Relaxed structures: GaAl3Sb4

In GaAl3Sb4, one Al atom in 12 (site 1 of 3) was replaced by Ge or In. All runs used one cell of 32 atoms, in which the atoms and the lattice relaxed.

GaAl3Sb4 (I-42m), relaxed in r2SCAN:
{"group": "I-42m", "cell": {"a": 6.173, "c": 24.627}, "sites": [["Al", "4c", 0, 0.5, 0], ["Al", "4d", 0, 0.5, 0.25], ["Al", "4e", 0, 0, 0.1252], ["Ga", "4e", 0, 0, 0.3752], ["Sb", "8i", 0.2487, 0.2487, 0.6874], ["Sb", "8i", 0.2498, 0.2498, 0.4374]]}

GaAl3Sb4 (I-42m), relaxed in PBEsol:
{"group": "I-42m", "cell": {"a": 6.154, "c": 24.524}, "sites": [["Al", "4c", 0, 0.5, 0], ["Al", "4d", 0, 0.5, 0.25], ["Al", "4e", 0, 0, 0.3747], ["Ga", "4e", 0, 0, 0.1247], ["Sb", "8i", 0.2483, 0.2483, 0.1873], ["Sb", "8i", 0.2497, 0.2497, 0.9373]]}

GaAl3Sb4 (I-42m), relaxed in r2SCAN+D3(BJ):
{"group": "I-42m", "cell": {"a": 6.142, "c": 24.504}, "sites": [["Al", "4c", 0, 0.5, 0], ["Al", "4d", 0, 0.5, 0.25], ["Al", "4e", 0, 0, 0.1253], ["Ga", "4e", 0, 0, 0.3753], ["Sb", "8i", 0.2486, 0.2486, 0.6874], ["Sb", "8i", 0.2498, 0.2498, 0.4374]]}

GaAl3Sb4 (I-42m), relaxed in HSE06:
{"group": "I-42m", "cell": {"a": 6.163, "c": 24.647}, "sites": [["Al", "4c", 0, 0.5, 0], ["Al", "4d", 0, 0.5, 0.25], ["Al", "4e", 0, 0, 0.3748], ["Ga", "4e", 0, 0, 0.1248], ["Sb", "8i", 0.2491, 0.2491, 0.1874], ["Sb", "8i", 0.2499, 0.2499, 0.9374]]}

GaAl3Sb4 (I-42m), relaxed in HISS+SOC:
{"group": "I-42m", "cell": {"a": 6.134, "c": 24.544}, "sites": [["Al", "4c", 0, 0.5, 0], ["Al", "4d", 0, 0.5, 0.25], ["Al", "4e", 0, 0, 0.3748], ["Ga", "4e", 0, 0, 0.1248], ["Sb", "8i", 0.2485, 0.2485, 0.1873], ["Sb", "8i", 0.2496, 0.2496, 0.9373]]}

Ge substituting for Al (site 1 of 3) in GaAl3Sb4 (I-42m), 1 in 12, relaxed in r2SCAN:
32
Lattice="-6.1902 6.1903 0 -6.1836 -6.1837 0 -3.0918 -3.0918 12.3232" pbc="T T T"
Al -3.093 0.002 0.026
Sb -4.64 -4.637 1.533
Sb -7.731 -1.544 1.533
Sb -4.65 1.555 1.549
Sb -7.727 4.639 1.549
Ga -6.18 -6.181 3.068
Al -9.277 -3.085 3.082
Ga -6.19 0 3.068
Al -9.284 3.095 3.082
Sb -7.718 -4.64 4.606
Sb -10.803 -1.499 4.604
Sb -4.652 -1.54 4.606
Sb -7.757 1.509 4.604
Al -3.093 0.002 6.127
Ge -12.372 -3.087 6.183
Al -6.185 -3.09 6.157
Al -9.28 0.005 6.187
Sb -7.79 -7.69 7.727
Sb -10.764 -4.674 7.727
Sb -4.635 -4.626 7.705
Sb -7.735 -1.555 7.705
Al -6.187 -6.173 9.242
Al -6.184 -0.008 9.242
Ga -9.265 -3.089 9.255
Ga -3.106 -3.091 9.255
Sb -7.724 -4.627 10.793
Sb -4.647 -1.553 10.793
Sb -10.828 -1.545 10.77
Sb -7.733 1.555 10.77
Al -9.277 -6.182 12.312
Al -12.372 -3.087 12.32
Al -9.28 0.005 12.313

Ge substituting for Al (site 1 of 3) in GaAl3Sb4 (I-42m), 1 in 12, relaxed in PBEsol:
32
Lattice="-6.1689 6.1688 0 -6.1692 -6.1692 0 -3.0846 -3.0846 12.2709" pbc="T T T"
Al -9.254 0 0
Al -3.085 0 0.017
Sb -4.628 -4.629 1.535
Sb -7.71 -1.54 1.535
Sb -4.635 1.546 1.538
Sb -7.703 4.622 1.538
Ga -6.17 -6.17 3.054
Al -9.254 -3.085 3.068
Al -3.085 -3.084 3.068
Ga -6.168 0.001 3.054
Sb -7.697 -4.631 4.586
Sb -10.779 -1.506 4.588
Sb -4.641 -1.539 4.586
Sb -7.728 1.505 4.588
Al -6.169 -3.085 6.13
Al -3.085 0 6.095
Ge -12.338 -3.085 6.155
Al -9.254 0 6.164
Sb -7.767 -7.68 7.69
Sb -10.74 -4.659 7.69
Sb -4.624 -4.612 7.675
Sb -7.715 -1.557 7.675
Al -6.171 -6.16 9.2
Ga -9.243 -3.083 9.217
Ga -3.095 -3.086 9.217
Al -6.167 -0.009 9.2
Sb -7.709 -4.622 10.745
Sb -10.799 -1.547 10.727
Sb -4.629 -1.547 10.745
Sb -7.708 1.547 10.727
Al -9.254 -6.169 12.267
Al -9.254 0 12.259

Ge substituting for Al (site 1 of 3) in GaAl3Sb4 (I-42m), 1 in 12, relaxed in HSE06:
32
Lattice="-6.176 6.1766 0 -6.1746 -6.1752 0 -3.0873 -3.0876 12.3387" pbc="T T T"
Al -3.088 0 0.026
Sb -4.633 -4.628 1.531
Sb -7.717 -1.546 1.531
Sb -4.639 1.551 1.552
Sb -7.712 4.626 1.552
Ga -6.171 -6.169 3.073
Al -9.257 -3.082 3.083
Al -3.093 -3.092 3.083
Ga -6.179 -0.006 3.073
Sb -7.709 -4.631 4.616
Sb -10.774 -1.499 4.61
Sb -4.641 -1.544 4.616
Sb -7.752 1.501 4.61
Al -3.088 0 6.137
Ge -12.35 -3.087 6.177
Al -6.175 -3.087 6.166
Al -9.263 0.001 6.198
Sb -7.768 -7.683 7.735
Sb -10.756 -4.667 7.735
Sb -4.632 -4.623 7.715
Sb -7.718 -1.552 7.715
Al -6.176 -6.165 9.256
Ga -9.25 -3.084 9.266
Ga -3.1 -3.09 9.266
Al -6.174 -0.009 9.256
Sb -7.71 -4.622 10.806
Sb -4.64 -1.552 10.806
Sb -10.808 -1.544 10.789
Sb -7.718 1.546 10.789
Al -9.262 -6.175 12.322
Al -12.35 -3.087 12.335
Al -9.263 0.001 12.333

In substituting for Al (site 1 of 3) in GaAl3Sb4 (I-42m), 1 in 12, relaxed in r2SCAN:
32
Lattice="-6.1946 6.1946 0 -6.1944 -6.1944 0 -3.0972 -3.0972 12.3611" pbc="T T T"
Al -3.097 0 0.042
Al -6.195 3.097 0.005
Sb -4.659 -4.633 1.512
Sb -7.73 -1.561 1.512
Sb -4.654 1.551 1.562
Sb -7.735 4.644 1.562
Ga -6.191 -6.169 3.063
Al -9.269 -3.097 3.075
Al -3.12 -3.098 3.075
Ga -6.198 -0.025 3.063
Sb -7.734 -4.653 4.633
Sb -10.787 -1.48 4.558
Sb -4.655 -1.541 4.633
Sb -7.796 1.48 4.558
Al -6.194 -3.097 6.18
Al -9.292 0 6.18
Al -3.097 0 6.182
In -6.195 3.097 6.181
Sb -4.638 -4.639 7.724
Sb -7.751 -1.556 7.724
Sb -7.81 -7.693 7.808
Sb -10.773 -4.696 7.808
Al -6.187 -6.172 9.286
Ga -9.266 -3.091 9.298
Ga -3.123 -3.103 9.298
Al -6.202 -0.022 9.286
Sb -7.722 -4.624 10.834
Sb -4.667 -1.57 10.834
Sb -10.834 -1.548 10.814
Sb -7.749 1.548 10.814
Al -9.292 -6.194 12.322
Al -12.389 -3.097 12.353

In substituting for Al (site 1 of 3) in GaAl3Sb4 (I-42m), 1 in 12, relaxed in PBEsol:
32
Lattice="-6.1754 6.1754 0 -6.1751 -6.1752 0 -3.0876 -3.0876 12.3079" pbc="T T T"
Al -3.088 0 0.045
Al -6.175 3.088 0.004
Sb -4.645 -4.618 1.506
Sb -7.706 -1.557 1.506
Sb -4.642 1.547 1.557
Sb -7.709 4.629 1.557
Ga -6.171 -6.15 3.048
Ga -6.179 -0.025 3.048
Al -9.24 -3.087 3.063
Al -3.111 -3.088 3.063
Sb -10.757 -1.475 4.539
Sb -7.769 1.475 4.539
Sb -7.707 -4.641 4.612
Sb -4.643 -1.534 4.612
Al -6.175 -3.088 6.153
Al -9.263 0 6.155
Al -3.088 0 6.154
In -6.175 3.088 6.154
Sb -4.621 -4.622 7.691
Sb -7.729 -1.553 7.691
Sb -7.787 -7.672 7.774
Sb -10.739 -4.679 7.774
Al -6.167 -6.153 9.244
Al -6.184 -0.022 9.244
Ga -9.237 -3.081 9.26
Ga -3.114 -3.094 9.26
Sb -7.697 -4.608 10.786
Sb -4.654 -1.567 10.786
Sb -10.801 -1.544 10.767
Sb -7.725 1.545 10.767
Al -9.263 -6.175 12.266
Al -12.35 -3.087 12.301

In substituting for Al (site 1 of 3) in GaAl3Sb4 (I-42m), 1 in 12, relaxed in r2SCAN+D3(BJ):
32
Lattice="-6.1638 6.1638 0 -6.1636 -6.1637 0 -3.0818 -3.0818 12.299" pbc="T T T"
Al -3.082 0 0.043
Al -6.164 3.082 0.005
Sb -4.636 -4.609 1.504
Sb -7.692 -1.554 1.504
Sb -4.632 1.544 1.555
Sb -7.696 4.62 1.555
Ga -6.16 -6.138 3.047
Ga -6.168 -0.026 3.047
Al -9.222 -3.081 3.06
Al -3.105 -3.082 3.06
Sb -10.734 -1.472 4.534
Sb -7.758 1.472 4.534
Sb -7.695 -4.631 4.609
Sb -4.633 -1.533 4.609
Al -6.164 -3.082 6.149
Al -9.246 0 6.15
In -6.164 3.082 6.15
Al -3.082 0 6.15
Sb -4.614 -4.615 7.685
Sb -7.713 -1.549 7.685
Sb -7.773 -7.655 7.769
Sb -10.718 -4.673 7.769
Al -6.156 -6.142 9.239
Al -6.172 -0.022 9.239
Ga -9.219 -3.075 9.252
Ga -3.108 -3.089 9.252
Sb -7.682 -4.601 10.78
Sb -4.645 -1.563 10.78
Sb -10.781 -1.54 10.76
Sb -7.711 1.541 10.76
Al -9.246 -6.164 12.258
Al -12.327 -3.082 12.292

In substituting for Al (site 1 of 3) in GaAl3Sb4 (I-42m), 1 in 12, relaxed in HSE06:
32
Lattice="-6.1851 6.1851 0 -6.1853 -6.1853 0 -3.0926 -3.0927 12.3709" pbc="T T T"
Al -3.093 0 0.042
Al -6.185 3.093 0.004
Sb -4.651 -4.626 1.512
Sb -7.72 -1.56 1.512
Sb -4.646 1.55 1.562
Sb -7.724 4.635 1.562
Ga -6.181 -6.16 3.067
Al -9.255 -3.092 3.076
Al -3.116 -3.094 3.076
Ga -6.189 -0.025 3.067
Sb -7.725 -4.643 4.637
Sb -10.769 -1.481 4.565
Sb -4.646 -1.542 4.637
Sb -7.787 1.481 4.565
Al -6.185 -3.093 6.184
Al -9.278 0 6.185
Al -3.093 0 6.187
In -6.185 3.093 6.186
Sb -4.634 -4.634 7.729
Sb -7.737 -1.551 7.729
Sb -7.796 -7.679 7.811
Sb -10.76 -4.692 7.811
Al -6.178 -6.163 9.295
Ga -9.252 -3.087 9.304
Ga -3.118 -3.099 9.304
Al -6.192 -0.023 9.295
Sb -7.71 -4.618 10.844
Sb -4.661 -1.567 10.844
Sb -10.819 -1.545 10.823
Sb -7.736 1.545 10.823
Al -9.278 -6.185 12.332
Al -12.37 -3.093 12.363

In substituting for Al (site 1 of 3) in GaAl3Sb4 (I-42m), 1 in 12, relaxed in HISS+SOC:
32
Lattice="-6.1539 6.1539 0 -6.1544 -6.1544 0 -3.0772 -3.0772 12.3168" pbc="T T T"
Al -3.077 0 0.039
Al -6.154 3.077 0.004
Sb -4.629 -4.605 1.51
Sb -7.68 -1.55 1.51
Sb -4.625 1.54 1.557
Sb -7.683 4.614 1.557
Ga -6.151 -6.131 3.053
Al -9.21 -3.077 3.065
Al -3.099 -3.078 3.065
Ga -6.158 -0.024 3.053
Sb -10.721 -1.473 4.546
Sb -7.741 1.472 4.546
Sb -7.682 -4.624 4.615
Sb -4.626 -1.531 4.615
Al -6.154 -3.077 6.157
Al -9.231 0 6.158
Al -3.077 0 6.159
In -6.154 3.077 6.159
Sb -4.607 -4.607 7.698
Sb -7.702 -1.548 7.698
Sb -7.758 -7.647 7.775
Sb -10.705 -4.662 7.775
Al -6.148 -6.133 9.251
Ga -9.207 -3.072 9.263
Ga -3.102 -3.083 9.263
Al -6.161 -0.021 9.251
Sb -7.674 -4.595 10.793
Sb -4.634 -1.56 10.793
Sb -10.763 -1.54 10.773
Sb -7.699 1.539 10.773
Al -9.231 -6.155 12.281
Al -12.308 -3.078 12.309
